Relaxed structures: Ta3TiVC5

One point defect at a time was put into Ta3TiVC5: C vacancy (site 3 of 5); V-on-Ti antisite; V vacancy. The perfect cell has 40 atoms. Its lattice was held, and the atoms relaxed.

A neutral C vacancy (site 3 of 5) in Ta3TiVC5 (R3m), 40-atom cell, relaxed in r2SCAN:
{"group": "R3m", "cell": {"a": 6.216, "c": 37.715}, "sites": [["C", "3a", 0, 0, 0.1017], ["C", "3a", 0, 0, 0.2976], ["C", "3a", 0, 0, 0.6988], ["C", "3a", 0, 0, 0.9008], ["C", "9b", 0.0008, 0.5004, 0.9017], ["C", "9b", 0.001, 0.5005, 0.6989], ["C", "9b", 0.0011, 0.5006, 0.501], ["C", "9b", 0.0013, 0.5006, 0.2973], ["C", "9b", 0.0015, 0.5007, 0.1014], ["Ta", "3a", 0, 0, 0.1999], ["Ta", "3a", 0, 0, 0.4019], ["Ta", "3a", 0, 0, 0.9957], ["Ta", "9b", 0.0003, 0.5001, 0.4006], ["Ta", "9b", 0.0024, 0.5012, 0.9978], ["Ta", "9b", 0.1696, 0.3393, 0.5362], ["Ti", "3a", 0, 0, 0.8012], ["Ti", "9b", 0.0122, 0.5061, 0.7995], ["V", "3a", 0, 0, 0.6007], ["V", "9b", 0.1771, 0.3542, 0.9327]]}

A neutral C vacancy (site 3 of 5) in Ta3TiVC5 (R3m), 40-atom cell, relaxed in PBEsol:
{"group": "R3m", "cell": {"a": 6.179, "c": 37.476}, "sites": [["C", "3a", 0, 0, 0.2027], ["C", "3a", 0, 0, 0.3982], ["C", "3a", 0, 0, 0.5987], ["C", "3a", 0, 0, 0.8012], ["C", "9b", 0.1669, 0.3338, 0.9315], ["C", "9b", 0.1671, 0.3342, 0.1344], ["C", "9b", 0.1671, 0.3343, 0.5365], ["C", "9b", 0.1672, 0.3344, 0.3325], ["C", "9b", 0.1673, 0.3346, 0.7317], ["Ta", "3a", 0, 0, 0.0982], ["Ta", "3a", 0, 0, 0.2998], ["Ta", "3a", 0, 0, 0.5039], ["Ta", "9b", 0.0058, 0.5029, 0.2973], ["Ta", "9b", 0.1668, 0.3335, 0.4326], ["Ta", "9b", 0.1677, 0.3354, 0.8357], ["Ti", "3a", 0, 0, 0.6988], ["Ti", "9b", 0.1727, 0.3454, 0.0337], ["V", "3a", 0, 0, 0.8999], ["V", "9b", 0.0176, 0.5088, 0.9006]]}

A neutral V-on-Ti antisite in Ta3TiVC5 (R3m), 40-atom cell, relaxed in r2SCAN:
{"group": "R3m", "cell": {"a": 6.216, "c": 37.715}, "sites": [["C", "3a", 0, 0, 0.0008], ["C", "3a", 0, 0, 0.1992], ["C", "3a", 0, 0, 0.4011], ["C", "3a", 0, 0, 0.6012], ["C", "3a", 0, 0, 0.7972], ["C", "9b", 0.0008, 0.5004, 0.0005], ["C", "9b", 0.1669, 0.3339, 0.7352], ["C", "9b", 0.167, 0.3339, 0.1307], ["C", "9b", 0.1674, 0.3349, 0.5324], ["C", "9b", 0.1677, 0.3355, 0.9348], ["Ta", "3a", 0, 0, 0.498], ["Ta", "3a", 0, 0, 0.7023], ["Ta", "3a", 0, 0, 0.9016], ["Ta", "9b", 0.0015, 0.5007, 0.9011], ["Ta", "9b", 0.1677, 0.3355, 0.8303], ["Ta", "9b", 0.1679, 0.3357, 0.0343], ["Ti", "9b", 0.0014, 0.5007, 0.3006], ["V", "3a", 0, 0, 0.0992], ["V", "3a", 0, 0, 0.2992], ["V", "9b", 0.0182, 0.5091, 0.1001]]}

A neutral V-on-Ti antisite in Ta3TiVC5 (R3m), 40-atom cell, relaxed in PBEsol:
{"group": "R3m", "cell": {"a": 6.179, "c": 37.476}, "sites": [["C", "3a", 0, 0, 0.2034], ["C", "3a", 0, 0, 0.3986], ["C", "3a", 0, 0, 0.5986], ["C", "3a", 0, 0, 0.8008], ["C", "3a", 0, 0, 0.9993], ["C", "9b", 0.0003, 0.5001, 0.2029], ["C", "9b", 0.0015, 0.5007, 0.8009], ["C", "9b", 0.0025, 0.5012, 0.3982], ["C", "9b", 0.1667, 0.3335, 0.9312], ["C", "9b", 0.1675, 0.3349, 0.3331], ["Ta", "3a", 0, 0, 0.0984], ["Ta", "3a", 0, 0, 0.2983], ["Ta", "3a", 0, 0, 0.5023], ["Ta", "9b", 0.0018, 0.5009, 0.299], ["Ta", "9b", 0.0019, 0.501, 0.5029], ["Ta", "9b", 0.1673, 0.3346, 0.4322], ["Ti", "9b", 0.1672, 0.3344, 0.0327], ["V", "3a", 0, 0, 0.7003], ["V", "3a", 0, 0, 0.9005], ["V", "9b", 0.1742, 0.3483, 0.2334]]}

A neutral V vacancy in Ta3TiVC5 (R3m), 40-atom cell, relaxed in r2SCAN:
{"group": "R3m", "cell": {"a": 6.216, "c": 37.715}, "sites": [["C", "3a", 0, 0, 0.1009], ["C", "3a", 0, 0, 0.297], ["C", "3a", 0, 0, 0.5014], ["C", "3a", 0, 0, 0.6985], ["C", "3a", 0, 0, 0.9025], ["C", "9b", 0.0003, 0.5002, 0.101], ["C", "9b", 0.002, 0.501, 0.501], ["C", "9b", 0.0091, 0.5045, 0.9017], ["C", "9b", 0.1675, 0.335, 0.0322], ["C", "9b", 0.1707, 0.3414, 0.6313], ["Ta", "3a", 0, 0, 0.1998], ["Ta", "3a", 0, 0, 0.3995], ["Ta", "3a", 0, 0, 0.9988], ["Ta", "9b", 0.0008, 0.5004, 0.4008], ["Ta", "9b", 0.0052, 0.5026, 0.2035], ["Ta", "9b", 0.1697, 0.3394, 0.3288], ["Ti", "3a", 0, 0, 0.8018], ["Ti", "9b", 0.1673, 0.3347, 0.1337], ["V", "9b", 0.1681, 0.3362, 0.9328]]}

A neutral V vacancy in Ta3TiVC5 (R3m), 40-atom cell, relaxed in PBEsol:
{"group": "R3m", "cell": {"a": 6.179, "c": 37.476}, "sites": [["C", "3a", 0, 0, 0.2033], ["C", "3a", 0, 0, 0.3989], ["C", "3a", 0, 0, 0.5973], ["C", "3a", 0, 0, 0.8015], ["C", "3a", 0, 0, 0.9988], ["C", "9b", 0.0014, 0.5007, 0.8013], ["C", "9b", 0.0066, 0.5033, 0.2027], ["C", "9b", 0.1668, 0.3336, 0.7321], ["C", "9b", 0.1675, 0.335, 0.3325], ["C", "9b", 0.1704, 0.3408, 0.9313], ["Ta", "3a", 0, 0, 0.1003], ["Ta", "3a", 0, 0, 0.2999], ["Ta", "3a", 0, 0, 0.5013], ["Ta", "9b", 0.0053, 0.5026, 0.5043], ["Ta", "9b", 0.167, 0.3339, 0.4326], ["Ta", "9b", 0.1689, 0.3379, 0.63], ["Ti", "3a", 0, 0, 0.6983], ["Ti", "9b", 0.001, 0.5005, 0.6995], ["V", "9b", 0.0016, 0.5008, 0.9005]]}
